InCdTiCl6 (P312)

The starting structure is a calculated one from the Alexandria database (agm005092535).

Method
The DFT code relaxed the cell in HSE06, with the DFT code's soft PAW datasets, plane waves to 420 eV, Gaussian smearing of 0.02 eV. That geometry also served for r2SCAN+rVV10. A copy was also relaxed with r2SCAN and the machine-learned potential PET-OMat-S.

Computing times, on virtual CPUs of a shared AMD EPYC server
Method | k-points | One run
HSE06 | 5×5×4 | 81 s on 6 CPUs
r2SCAN | 5×5×4 | 62 s on 2 CPUs
r2SCAN+rVV10 | 5×5×4 | 80 s on 2 CPUs
HSEsol | 3×3×3 | 94 s on 2 CPUs
PET-OMat-S | n/a | under 1 s on 1 CPU
One run is the wall time to compute the 9-atom cell from scratch, at fixed geometry with those k-points, plus any analysis of its bands, orbitals and charges, which differs between methods. Semilocal runs correct the energies, forces and stresses of HSEsol for a coarse k-mesh, and a single run's time leaves them out.

Bulk InCdTiCl6 was computed with parallel spins. At its relaxed geometry under PBEsol, the lower of two antiparallel starts ends within 15 meV per magnetic atom, so the true order is left open.

Structure
The crystal is trigonal, P312 (No. 149), with a = 6.686 Å, c = 6.969 Å. Its sites are Cl 6l (0.3558, 0.3035, 0.203); Ti 1e (2/3, 1/3, 0); Cd 1a (0, 0, 0); In 1d (1/3, 2/3, 1/2). Ti has 6 Cl at 2.44 Å; Cd has 6 Cl at 2.64 Å; In has 6 Cl at 3.25 Å.

Properties
Property | Method and value
Band gap (eV) | HSE06 gives 2.57, r2SCAN gives 0.56, r2SCAN+rVV10 gives 0.58
Formation energy (eV/atom) | HSE06 gives −1.458, r2SCAN gives −1.520, PET-OMat-S gives −1.442
Spin moment per atom (μB) | HSE06 gives 0.11, r2SCAN gives 0.11, r2SCAN+rVV10 gives 0.11
Volume per atom (Å³) | HSE06 gives 29.98, r2SCAN gives 28.83, PET-OMat-S gives 29.99
Bulk modulus (GPa) | PET-OMat-S gives 16
Harmonic-mean hole mass (m_e) | r2SCAN gives 4.18
Shear modulus (GPa) | PET-OMat-S gives 5
Debye temperature from elasticity (K) | PET-OMat-S gives 144

PBEsol+DMFT in the program w2dynamics has no result, as its self-consistent loop didn't settle.

Stability
At 0 K, PBEsol in a DFT program finds no imaginary vibration at the zone centre.